Tetragonal Ag5SbO4Se from first principles

This crystal was modelled from Ag5PO4Se (P4/nmm) by replacing P by Sb.

Method
Structure relaxed by r2SCAN in the program VASP. Also run on that structure: the hybrid HSE06 (VASP). Relaxed separately: PBEsol (VASP) and the machine-learned potential MACE-MPA-0.

Computing times, on virtual CPUs of a shared Intel Xeon server
Method | k-points | One run
r2SCAN (VASP) | 5×5×5 | not given
r2SCAN (GPAW) | 5×5×5 | 39 min on 8 CPUs
PBEsol (VASP) | 5×5×5 | not given
rSCAN (VASP) | 5×5×5 | not given
mBEEF (VASP) | 5×5×5 | not given
HSE06 (VASP) | 3×3×3 | not given
MACE-MPA-0 | n/a | under 1 s on 1 CPU
One run is the wall time to compute the 22-atom cell from scratch, at fixed geometry with those k-points, plus any analysis of its bands, orbitals and charges, which differs between methods.

Spin-orbit coupling is left out of the properties listed below, though the crystal holds Sb. The density of states is a broadened average over interpolated bands, and can be 20% or more from the value at the Fermi level itself.

Structure
The crystal is tetragonal, P4/nmm (No. 129, origin choice 1), with a = 7.240 Å, c = 7.265 Å. Its sites are O 8i (0, 0.212, 0.152); Sb 2a (0, 0, 0); Se 2c (1/2, 0, 0.486); Ag 2c (1/2, 0, 0.022), 8j (0.287, 0.213, 0.304).

Stability
At 0 K, MACE-MPA-0 finds no imaginary vibration at the zone centre.

Properties
Property | Method and value
Band gap (eV) | r2SCAN gives 0.06, HSE06 gives 0.80, PBEsol gives 0.00
Formation energy (eV/atom) | r2SCAN gives −0.545, PBEsol gives −0.441, MACE-MPA-0 gives −0.550
Volume per atom (Å³) | r2SCAN gives 17.31, PBEsol gives 16.64, MACE-MPA-0 gives 18.14
Bulk modulus (GPa) | MACE-MPA-0 gives 44
Density of states within 0.4 eV of E_F (states/eV per atom) | PBEsol gives 0.12